Relaxed structures: CaNi2O5

In CaNi2O5, one Ni atom in 8 was replaced by Cu or Pt. All runs used one cell of 32 atoms, in which the atoms and the lattice relaxed.

CaNi2O5 (Pmmn), spin-polarized, relaxed in HSE06:
{"group": "Pmmn", "origin": 2, "cell": {"a": 3.624, "b": 10.361, "c": 5.446}, "sites": [["Ca", "2a", 0.25, 0.25, 0.0566], ["Ni", "4e", 0.25, 0.5998, 0.5161], ["O", "2b", 0.25, 0.75, 0.681], ["O", "4e", 0.25, 0.068, 0.4031], ["O", "4e", 0.25, 0.6799, 0.1912]]}

CaNi2O5 (Pmmn), spin-polarized, relaxed in HISS:
{"group": "Pmmn", "origin": 2, "cell": {"a": 3.605, "b": 10.303, "c": 5.43}, "sites": [["Ca", "2a", 0.25, 0.25, 0.0537], ["Ni", "4e", 0.25, 0.5997, 0.5185], ["O", "2b", 0.25, 0.75, 0.6827], ["O", "4e", 0.25, 0.0677, 0.4043], ["O", "4e", 0.25, 0.6803, 0.1947]]}

Cu substituting for Ni in CaNi2O5 (Pmmn), 1 in 8, spin-polarized, relaxed in r2SCAN:
32
Lattice="-3.6313 0.0436 -5.4332 3.6313 0.0436 -5.4332 0 -10.4203 0.0855" pbc="T T T"
O -0.001 -5.139 -9.094
Ni -0.001 -6.705 -8.199
Ni -0.014 -3.592 -8.169
Ni -1.816 -1.485 -8.062
Ni -1.816 -8.785 -8.014
Ni 1.816 -8.789 -8.016
Cu 1.816 -1.519 -7.978
O 0.001 -8.467 -7.589
O -0.034 -1.835 -7.538
O -1.816 -10.332 -7.103
O 1.816 -10.33 -7.078
O 0.001 -5.904 -6.428
O -0.019 -4.427 -6.416
Ca -0.004 0.035 -5.768
Ca -1.816 -5.188 -5.062
Ca 1.816 -5.152 -5.075
O -1.816 -0.648 -4.469
O -1.816 -9.613 -4.358
O 1.816 -0.726 -4.391
O 1.816 -9.674 -4.321
O 0.001 -5.182 -3.661
O -1.816 -7.071 -3.198
O 1.816 -7.068 -3.208
O 1.816 -3.303 -3.222
O -1.816 -3.319 -3.134
Ni 0.001 -6.748 -2.766
Ni 0.014 -3.636 -2.735
O -0.001 -8.51 -2.156
O 0.034 -1.878 -2.105
O -0.001 -5.947 -0.995
O 0.019 -4.471 -0.983
Ca 0.004 -0.009 -0.335

Cu substituting for Ni in CaNi2O5 (Pmmn), 1 in 8, spin-polarized, relaxed in PBEsol (doubtful):
32
Lattice="-3.5837 0.0468 -5.4239 3.5837 0.0468 -5.4239 0 -10.4973 0.0909" pbc="T T T"
O -0.006 -5.182 -9.027
Ni 0.001 -6.755 -8.149
Ni -0.015 -3.618 -8.132
Ni -1.792 -1.501 -8.079
Ni -1.792 -8.847 -8.024
Ni 1.792 -8.844 -8.014
Cu 1.792 -1.506 -8.033
O -0.001 -8.512 -7.54
O -0.056 -1.855 -7.533
O -1.792 -10.407 -7.13
O 1.792 -10.388 -7.09
O -0.006 -5.917 -6.391
O -0.016 -4.475 -6.382
Ca -0.012 0.045 -5.82
Ca -1.792 -5.212 -4.981
Ca 1.792 -5.194 -5.007
O -1.792 -0.628 -4.49
O -1.792 -9.687 -4.357
O 1.792 -0.707 -4.407
O 1.792 -9.772 -4.323
O 0.006 -5.229 -3.603
O -1.792 -7.132 -3.206
O 1.792 -7.134 -3.199
O 1.792 -3.328 -3.23
O -1.792 -3.351 -3.139
Ni -0.001 -6.802 -2.725
Ni 0.015 -3.665 -2.708
O 0.001 -8.559 -2.116
O 0.056 -1.902 -2.109
O 0.006 -5.964 -0.967
O 0.016 -4.522 -0.958
Ca 0.012 -0.002 -0.396

Cu substituting for Ni in CaNi2O5 (Pmmn), 1 in 8, spin-polarized, relaxed in HSE06:
32
Lattice="-3.6201 0.0351 -5.469 3.6201 0.0351 -5.469 0 -10.3726 0.0702" pbc="T T T"
O 0.004 -5.123 -9.149
Ni 0 -6.689 -8.261
Ni -0.012 -3.582 -8.227
Ni -1.81 -8.752 -8.082
Ni 1.81 -8.759 -8.09
Ni -1.81 -1.49 -8.117
Cu 1.81 -1.525 -8.043
O 0.002 -8.427 -7.655
O -0.015 -1.853 -7.585
O -1.81 -10.298 -7.179
O 1.81 -10.308 -7.161
O 0.005 -5.88 -6.479
O -0.013 -4.427 -6.468
Ca -0.01 0.023 -5.787
Ca -1.81 -5.178 -5.123
Ca 1.81 -5.138 -5.119
O -1.81 -0.659 -4.497
O -1.81 -9.581 -4.408
O 1.81 -9.641 -4.369
O 1.81 -0.721 -4.419
O -0.004 -5.158 -3.68
O -1.81 -7.055 -3.23
O 1.81 -7.048 -3.234
O -1.81 -3.283 -3.167
O 1.81 -3.276 -3.237
Ni 0 -6.724 -2.792
Ni 0.012 -3.617 -2.758
O -0.002 -8.462 -2.186
O 0.015 -1.888 -2.116
O -0.005 -5.915 -1.01
O 0.013 -4.462 -0.999
Ca 0.01 -0.012 -0.318

Cu substituting for Ni in CaNi2O5 (Pmmn), 1 in 8, spin-polarized, relaxed in HISS:
32
Lattice="-3.5996 0.0295 -5.4536 3.5996 0.0295 -5.4536 0 -10.3118 0.0595" pbc="T T T"
O 0.004 -5.1 -9.134
Ni 0.002 -6.66 -8.253
Ni -0.012 -3.567 -8.22
Ni -1.8 -8.708 -8.058
Ni 1.8 -8.724 -8.071
Ni -1.8 -1.485 -8.092
Cu 1.8 -1.538 -7.991
O 0.002 -8.386 -7.651
O -0.006 -1.848 -7.586
O -1.8 -10.248 -7.166
O 1.8 -10.265 -7.143
O 0.008 -5.848 -6.482
O -0.018 -4.413 -6.471
Ca -0.011 0.024 -5.757
Ca -1.8 -5.167 -5.126
Ca 1.8 -5.109 -5.123
O -1.8 -0.655 -4.475
O 1.8 -9.586 -4.351
O -1.8 -9.529 -4.391
O 1.8 -0.709 -4.393
O -0.004 -5.13 -3.68
O -1.8 -7.023 -3.22
O 1.8 -7.009 -3.217
O 1.8 -3.253 -3.227
O -1.8 -3.269 -3.136
Ni -0.002 -6.689 -2.799
Ni 0.012 -3.597 -2.766
O -0.002 -8.416 -2.197
O 0.006 -1.877 -2.132
O -0.008 -5.877 -1.028
O 0.018 -4.442 -1.018
Ca 0.011 -0.005 -0.303

Pt substituting for Ni in CaNi2O5 (Pmmn), 1 in 8, spin-polarized, relaxed in r2SCAN:
32
Lattice="-3.6628 -0.0002 -5.4189 3.6628 -0.0002 -5.4189 0 -10.5768 0.0025" pbc="T T T"
O -0.086 -5.325 -9.136
Ni -0.033 -6.878 -8.218
Ni -0.081 -3.779 -8.216
Ni -1.831 -1.563 -8.12
Ni -1.831 -8.993 -8.041
Ni 1.831 -8.917 -8.035
Pt 1.831 -1.668 -7.91
O -0.002 -8.645 -7.6
O -0.088 -1.996 -7.563
O -1.831 -0.003 -7.167
O 1.831 -10.462 -7.095
O -0.101 -4.583 -6.453
O -0.034 -6.058 -6.45
Ca -0.003 -10.462 -5.75
Ca 1.831 -5.242 -5.213
Ca -1.831 -5.367 -5.012
O 1.831 -9.793 -4.386
O -1.831 -9.734 -4.393
O 1.831 -0.693 -4.429
O -1.831 -0.606 -4.411
O 0.086 -5.325 -3.717
O 1.831 -3.349 -3.356
O 1.831 -7.244 -3.242
O -1.831 -7.141 -3.211
O -1.831 -3.584 -3.085
Ni 0.033 -6.878 -2.799
Ni 0.081 -3.778 -2.797
O 0.002 -8.645 -2.181
O 0.088 -1.996 -2.144
O 0.034 -6.058 -1.031
O 0.101 -4.583 -1.034
Ca 0.003 -10.462 -0.331

Pt substituting for Ni in CaNi2O5 (Pmmn), 1 in 8, spin-polarized, relaxed in PBEsol:
32
Lattice="-3.6164 0.029 -5.4033 3.6164 0.029 -5.4033 0 -10.6332 0.0594" pbc="T T T"
O -0.104 -5.308 -9.043
Ni -0.039 -6.873 -8.145
Ni -0.108 -3.757 -8.134
Ni -1.808 -8.996 -7.996
Ni 1.808 -8.927 -7.996
Pt 1.808 -1.673 -7.819
O 0.005 -8.643 -7.556
O -0.105 -1.978 -7.5
O -1.808 -10.591 -7.151
O 1.808 -10.483 -7.072
O -0.018 -6.029 -6.382
O -0.149 -4.589 -6.383
Ca -0.006 -10.505 -5.723
Ca 1.808 -5.153 -5.15
Ca -1.808 -5.411 -4.898
O -1.808 -0.524 -4.467
O -1.808 -9.747 -4.371
O 1.808 -0.669 -4.439
O 1.808 -9.847 -4.344
O 0.104 -5.337 -3.64
O 1.808 -3.33 -3.374
O 1.808 -7.278 -3.185
O -1.808 -7.176 -3.179
O -1.808 -3.611 -2.94
Ni 0.039 -6.902 -2.742
Ni 0.108 -3.786 -2.731
Ni 1.808 -1.547 -2.737
O -0.005 -8.672 -2.153
O 0.105 -2.007 -2.097
O 0.018 -6.058 -0.978
O 0.149 -4.618 -0.98
Ca 0.006 -10.534 -0.32

Pt substituting for Ni in CaNi2O5 (Pmmn), 1 in 8, spin-polarized, relaxed in HSE06:
32
Lattice="-3.6646 -0.0164 -5.4462 3.6646 -0.0164 -5.4462 0 -10.4971 -0.0291" pbc="T T T"
O -0.082 -5.311 -9.184
Ni -0.031 -6.859 -8.271
Ni -0.069 -3.762 -8.289
Ni -1.832 -8.958 -8.101
Ni 1.832 -8.882 -8.082
Ni -1.832 -1.599 -8.146
Pt 1.832 -1.677 -7.963
O -0.002 -8.594 -7.651
O -0.093 -2.004 -7.669
O -1.832 -0.038 -7.2
O 1.832 -10.405 -7.142
O -0.034 -6.022 -6.503
O -0.082 -4.571 -6.512
Ca -0.003 -10.397 -5.777
Ca 1.832 -5.24 -5.254
Ca -1.832 -5.32 -5.07
O -1.832 -9.677 -4.429
O 1.832 -9.728 -4.424
O 1.832 -0.684 -4.447
O -1.832 -0.619 -4.436
O 0.082 -5.295 -3.738
O 1.832 -3.337 -3.371
O 1.832 -7.21 -3.268
O -1.832 -7.108 -3.24
O -1.832 -3.551 -3.165
Ni 0.031 -6.843 -2.825
Ni 0.069 -3.746 -2.842
O 0.002 -8.577 -2.205
O 0.093 -1.988 -2.222
O 0.034 -6.006 -1.056
O 0.082 -4.555 -1.065
Ca 0.003 -10.381 -0.331
